Orthorhombic Zr12Mn5Bi from first principles

The starting structure is that of Tm12Co5Bi (Immm), with Co replaced by Mn, and Tm replaced by Zr.

Method
VASP relaxed the atoms and the lattice in PBE, with PBE PAW potentials (Mn_pv, Zr_sv, Bi), a 520 eV cutoff, Gaussian smearing of 0.1 eV and 4×4×4 k-points along the computed cell's own vectors. The spins are collinear and spin–orbit coupling is left out, so no moment has an orbital part. An atom's moment is the part within a sphere round it, so the atoms' moments needn't add up to the cell's. In a test, a search of spin orders like the one below ended with antiparallel spins for three in four known antiferromagnets, and with parallel ones for seven in eight ferromagnets.

Computing times, on virtual CPUs of a shared Intel Xeon server
Method | k-points | Work | Runs | Total CPU time
PBE (VASP) | 4×4×4 | 1 cell of 18 atoms, relaxed | 5 | 7.7 h
A total includes any relaxation, mostly from another method's geometry, and further runs for band edges, spin states, other properties or references, whose cells and meshes can differ.

The PBE formation energy is against the pure elements, each relaxed by the same method, and has no fitted corrections. In a test on known compounds, such values lay typically 0.05 eV per atom from measured enthalpies, and over 0.18 in one case of ten. It doesn't show whether the crystal is stable against other compounds.

Results
Property | Method and value
Net spin moment of the 18-atom cell | PBE gives 0.33 μB
Formation energy | PBE gives −0.074 eV/atom
Volume | PBE gives 20.27 Å³ per atom

In PBE the state given has parallel spins, and no gap or one of under 0.1 eV. Its spins started with sizes of 4 μB on Mn. The crystal was first relaxed from a start with parallel spins, and two other patterns of signs were then tried at that geometry. The first state is the one given. The nearest other had no atom with a moment of 0.1 μB or more, with a net moment of 0.06 μB for this cell, and lay within 1 meV per atom of Mn of it, above or below. So small a difference leaves the true order open. The relaxation kept the symmetry of the atoms and their starting spins. Any distortions of under 0.02 Å were then averaged out.

Structure
The crystal is orthorhombic (Immm). Its 18-atom cell in extended XYZ format, in Å:
18
Lattice="-4.3618 4.4314 4.72 4.3618 -4.4314 4.72 4.3618 4.4314 -4.72" pbc="T T T"
Mn 0 7.46 0
Mn 0 1.403 0
Mn 0 0 5.741
Mn 0 0 3.699
Mn 0 4.431 0
Zr 2.363 6.054 0
Zr 1.999 -1.623 4.72
Zr 2.363 2.809 0
Zr 1.999 1.623 4.72
Zr 7.103 0 1.743
Zr -2.741 4.431 2.977
Zr 1.621 0 1.743
Zr 2.741 4.431 2.977
Zr 4.362 1.748 2.6
Zr 0 2.683 2.12
Zr 4.362 -1.748 2.6
Zr 0 6.179 2.12
Bi 4.362 0 0

Spin moments in μB, in the same order of atoms:
PBE: 0.04 0.04 0.20 0.20 0.01 −0.02 −0.02 −0.02 −0.02 0.00 0.00 0.00 0.00 −0.01 −0.01 −0.01 −0.01 0.00